Monoclinic CoV2S2Se2 from first principles

The starting structure is that of CoV2S4 (C2/m), with half of the S replaced by Se in one ordered arrangement.

Structure relaxed by LDA in the program VASP. Relaxed separately: the machine-learned potential PET-OMat-S.

Computing times, on virtual CPUs of a shared server
Method | k-points | One run
LDA (VASP) | 12×8×12 | 2.8 min on 16 CPUs
PET-OMat-S | n/a | under 1 s on 1 CPU
One run is the wall time to compute the 7-atom cell from scratch, at fixed geometry with those k-points, plus any analysis of its bands, orbitals and charges, which differs between methods.

The density of states is a broadened average over interpolated bands, and can be 20% or more from the value at the Fermi level itself. The properties listed below are for a state with no moment on Co. The formation energy's elemental references include the S8 molecule. The k-mesh alone can make changes of about 3% in the density of states, so its trend here is hardly resolved.

{"space_group": "Cm (No. 8)", "abc_angstrom": [12.026, 3.226, 5.826], "angles": [90, 116.18, 90], "sites": [["S", "2a", 0.638, 0, 0.9777], ["S", "2a", 0.8926, 0, 0.5622], ["V", "2a", 0.7412, 0, 0.6916], ["V", "2a", 0.2587, 0, 0.3164], ["Co", "2a", 0.008, 0, 0.9833], ["Se", "2a", 0.3679, 0, 0.0302], ["Se", "2a", 0.0937, 0, 0.4386]]}

Property | Method and value
Formation energy (eV/atom) | LDA gives −0.868, PET-OMat-S gives −0.692
Volume per atom (Å³) | LDA gives 14.49, PET-OMat-S gives 15.64
Bulk modulus (GPa) | PET-OMat-S gives 84
Density of states at E_F (states/eV per atom) | LDA gives 0.67

It has no band gap in LDA, and the states at the Fermi level are mainly V d and Co d.

At 0 K, PET-OMat-S finds no imaginary vibration in a supercell of 14 atoms.